Relaxed structures: Ta2WCo9

The outermost plane of Co on both faces of a (0001) film of Ta2WCo9 was replaced by Ru, Rh or Ir. The film has 24 atoms in its cell. They relaxed, at the in-plane lattice that an earlier step gave it.

A (0001) film of Ta2WCo9, about 12 Å thick ({111} on the underlying cubic axes), relaxed in PBEsol:
24
Lattice="5.0559 0 0 -2.5279 4.3785 0 0 0 23.3511" pbc="T T F"
Co 0 1.456 6.592
Ta 2.528 1.46 6.555
Co -1.267 3.65 6.592
Co 1.267 3.65 6.592
W 0 0 8.529
Co 2.528 0.015 8.589
Co 1.277 2.182 8.589
Co 3.779 2.182 8.589
Co 1.249 0.721 10.622
Co 3.807 0.721 10.622
Co 2.528 2.936 10.622
Ta 0 2.919 10.675
Co 0 1.442 12.729
Ta 2.528 1.46 12.676
Co -1.279 3.657 12.729
Co 1.279 3.657 12.729
W 0 0 14.822
Co -1.251 2.197 14.762
Co 1.251 2.197 14.762
Co 0 4.364 14.762
Co 1.261 0.728 16.759
Co 3.795 0.728 16.759
Ta 0 2.919 16.796
Co 2.528 2.922 16.759

A (0001) film of Ta2WCo9, about 12 Å thick ({111} on the underlying cubic axes), with Ru for the outermost Co, relaxed in PBEsol:
24
Lattice="5.0559 0 0 -2.5279 4.3785 0 0 0 23.2418" pbc="T T F"
Ru 0 1.462 6.381
Ta 2.528 1.46 6.43
Ru -1.262 3.647 6.381
Ru 1.262 3.647 6.381
W 0 0 8.527
Co 2.528 0.03 8.516
Co 1.29 2.174 8.516
Co 3.766 2.174 8.516
Co 1.258 0.726 10.576
Co 3.798 0.726 10.576
Ta 0 2.919 10.587
Co 2.528 2.926 10.576
Co 0 1.452 12.666
Ta 2.528 1.46 12.654
Co -1.27 3.652 12.666
Co 1.27 3.652 12.666
W 0 0 14.715
Co -1.238 2.204 14.726
Co 1.238 2.204 14.726
Co 0 4.348 14.726
Ta 0 2.919 16.812
Ru 1.266 0.731 16.86
Ru 3.789 0.731 16.86
Ru 2.528 2.916 16.86

A (0001) film of Ta2WCo9, about 12 Å thick ({111} on the underlying cubic axes), with Rh for the outermost Co, relaxed in PBEsol:
24
Lattice="5.0559 0 0 -2.5279 4.3785 0 0 0 23.2418" pbc="T T F"
Rh 0 1.46 6.369
Rh -1.263 3.648 6.369
Rh 1.263 3.648 6.369
Ta 2.528 1.46 6.481
W 0 0 8.497
Co 2.528 0.019 8.542
Co 1.28 2.18 8.542
Co 3.776 2.18 8.542
Co 1.248 0.72 10.568
Co 3.808 0.72 10.568
Ta 0 2.919 10.612
Co 2.528 2.938 10.568
Ta 2.528 1.46 12.63
Co 0 1.441 12.674
Co -1.28 3.658 12.674
Co 1.28 3.658 12.674
W 0 0 14.745
Co -1.248 2.199 14.7
Co 1.248 2.199 14.7
Co 0 4.36 14.7
Ta 0 2.919 16.761
Rh 1.265 0.73 16.873
Rh 3.791 0.73 16.873
Rh 2.528 2.918 16.873

A (0001) film of Ta2WCo9, about 12 Å thick ({111} on the underlying cubic axes), with Ir for the outermost Co, relaxed in PBEsol:
24
Lattice="5.0559 0 0 -2.5279 4.3785 0 0 0 23.2418" pbc="T T F"
Ta 2.528 1.46 6.341
Ir 0 1.453 6.396
Ir -1.269 3.652 6.396
Ir 1.269 3.652 6.396
Co 2.528 0.035 8.513
Co 1.294 2.172 8.513
Co 3.762 2.172 8.513
W 0 0 8.555
Co 1.257 0.725 10.579
Co 3.799 0.725 10.579
Ta 0 2.919 10.575
Co 2.528 2.928 10.579
Co 0 1.451 12.663
Ta 2.528 1.46 12.667
Co -1.271 3.653 12.663
Co 1.271 3.653 12.663
W 0 0 14.687
Co -1.234 2.207 14.728
Co 1.234 2.207 14.728
Co 0 4.344 14.728
Ir 1.259 0.727 16.846
Ir 3.797 0.727 16.846
Ir 2.528 2.925 16.846
Ta 0 2.919 16.9
